Relaxed structures: Bi2Te2S

In Bi2Te2S, one Bi atom in 14 was replaced by Si or Sb. All runs used one cell of 35 atoms, in which the atoms and the lattice relaxed.

Si substituting for Bi in Bi2Te2S (R-3m), 1 in 14, spin-polarized, relaxed in HSE06+D3 (VASP):
{"group": "R3", "cell": {"a": 11.155, "c": 30.297}, "sites": [["Bi", "3a", 0, 0, 0.1803], ["Bi", "9b", 0.0448, 0.8088, 0.8489], ["Bi", "9b", 0.0544, 0.8149, 0.6273], ["Bi", "9b", 0.1377, 0.4275, 0.1801], ["Bi", "9b", 0.1395, 0.4293, 0.9608], ["S", "3a", 0, 0, 0.5728], ["S", "9b", 0.0516, 0.8132, 0.2387], ["S", "9b", 0.1383, 0.4226, 0.5704], ["Si", "3a", 0, 0, 0.9778], ["Te", "3a", 0, 0, 0.3534], ["Te", "3a", 0, 0, 0.7905], ["Te", "9b", 0.0443, 0.8221, 0.0178], ["Te", "9b", 0.0479, 0.8062, 0.4551], ["Te", "9b", 0.1441, 0.4263, 0.7893], ["Te", "9b", 0.1459, 0.4278, 0.3534]]}

Si substituting for Bi in Bi2Te2S (R-3m), 1 in 14, spin-polarized, relaxed in rVV10 (our DFT code):
{"group": "R3", "cell": {"a": 11.409, "c": 30.191}, "sites": [["Bi", "3a", 0, 0, 0.2491], ["Bi", "9b", 0.0437, 0.2384, 0.9159], ["Bi", "9b", 0.0457, 0.2386, 0.1328], ["Bi", "9b", 0.1428, 0.7121, 0.2474], ["Bi", "9b", 0.1464, 0.72, 0.4664], ["S", "3a", 0, 0, 0.8563], ["S", "9b", 0.048, 0.2408, 0.5244], ["S", "9b", 0.1453, 0.7178, 0.8567], ["Si", "3a", 0, 0, 0.4545], ["Te", "3a", 0, 0, 0.0722], ["Te", "3a", 0, 0, 0.6411], ["Te", "9b", 0.0503, 0.24, 0.3084], ["Te", "9b", 0.0512, 0.2389, 0.7389], ["Te", "9b", 0.139, 0.7126, 0.6427], ["Te", "9b", 0.1571, 0.7105, 0.0754]]}

Si substituting for Bi in Bi2Te2S (R-3m), 1 in 14, spin-polarized, relaxed in r2SCAN+D3(BJ) (our DFT code):
{"group": "R3", "cell": {"a": 11.201, "c": 30.448}, "sites": [["Bi", "3a", 0, 0, 0.752], ["Bi", "9b", 0.0448, 0.809, 0.4205], ["Bi", "9b", 0.0541, 0.8145, 0.1985], ["Bi", "9b", 0.1379, 0.4277, 0.7518], ["Bi", "9b", 0.1397, 0.429, 0.532], ["S", "3a", 0, 0, 0.1441], ["S", "9b", 0.0514, 0.8127, 0.8101], ["S", "9b", 0.139, 0.4238, 0.142], ["Si", "3a", 0, 0, 0.5491], ["Te", "3a", 0, 0, 0.362], ["Te", "3a", 0, 0, 0.9246], ["Te", "9b", 0.0444, 0.822, 0.5891], ["Te", "9b", 0.0475, 0.8064, 0.0268], ["Te", "9b", 0.144, 0.4265, 0.361], ["Te", "9b", 0.146, 0.4278, 0.9245]]}

Sb substituting for Bi in Bi2Te2S (R-3m), 1 in 14, relaxed in HSE06+D3 (VASP):
{"group": "R3", "cell": {"a": 11.191, "c": 30.371}, "sites": [["Bi", "3a", 0, 0, 0.1812], ["Bi", "9b", 0.0466, 0.8089, 0.8482], ["Bi", "9b", 0.0502, 0.8117, 0.628], ["Bi", "9b", 0.1409, 0.4281, 0.1811], ["Bi", "9b", 0.1414, 0.4288, 0.9615], ["S", "3a", 0, 0, 0.5719], ["S", "9b", 0.0489, 0.8104, 0.2384], ["S", "9b", 0.1396, 0.4246, 0.5714], ["Sb", "3a", 0, 0, 0.9632], ["Te", "3a", 0, 0, 0.3534], ["Te", "3a", 0, 0, 0.7902], ["Te", "9b", 0.046, 0.8158, 0.0186], ["Te", "9b", 0.0478, 0.8084, 0.4562], ["Te", "9b", 0.1436, 0.4279, 0.79], ["Te", "9b", 0.1441, 0.4282, 0.3533]]}

Sb substituting for Bi in Bi2Te2S (R-3m), 1 in 14, relaxed in rVV10 (our DFT code):
{"group": "R3", "cell": {"a": 11.458, "c": 30.208}, "sites": [["Bi", "3a", 0, 0, 0.1057], ["Bi", "9b", 0.0464, 0.2382, 0.7725], ["Bi", "9b", 0.0467, 0.2381, 0.9897], ["Bi", "9b", 0.1427, 0.7136, 0.1054], ["Bi", "9b", 0.1442, 0.7162, 0.3231], ["S", "3a", 0, 0, 0.7141], ["S", "9b", 0.0479, 0.24, 0.3809], ["S", "9b", 0.1434, 0.7152, 0.7141], ["Sb", "3a", 0, 0, 0.3213], ["Te", "3a", 0, 0, 0.4985], ["Te", "3a", 0, 0, 0.9295], ["Te", "9b", 0.0486, 0.2387, 0.1653], ["Te", "9b", 0.0489, 0.2384, 0.5963], ["Te", "9b", 0.1417, 0.7138, 0.499], ["Te", "9b", 0.1477, 0.7131, 0.9306]]}

Sb substituting for Bi in Bi2Te2S (R-3m), 1 in 14, relaxed in r2SCAN+D3(BJ) (our DFT code):
{"group": "R3", "cell": {"a": 11.243, "c": 30.41}, "sites": [["Bi", "3a", 0, 0, 0.1045], ["Bi", "9b", 0.0462, 0.2379, 0.991], ["Bi", "9b", 0.0462, 0.2384, 0.7713], ["Bi", "9b", 0.1424, 0.7133, 0.1041], ["Bi", "9b", 0.1447, 0.7166, 0.3244], ["S", "3a", 0, 0, 0.714], ["S", "9b", 0.0482, 0.2415, 0.3809], ["S", "9b", 0.1436, 0.7155, 0.714], ["Sb", "3a", 0, 0, 0.3225], ["Te", "3a", 0, 0, 0.4956], ["Te", "3a", 0, 0, 0.9322], ["Te", "9b", 0.0489, 0.2388, 0.1626], ["Te", "9b", 0.0492, 0.2385, 0.599], ["Te", "9b", 0.1417, 0.7143, 0.4963], ["Te", "9b", 0.1485, 0.7129, 0.9335]]}
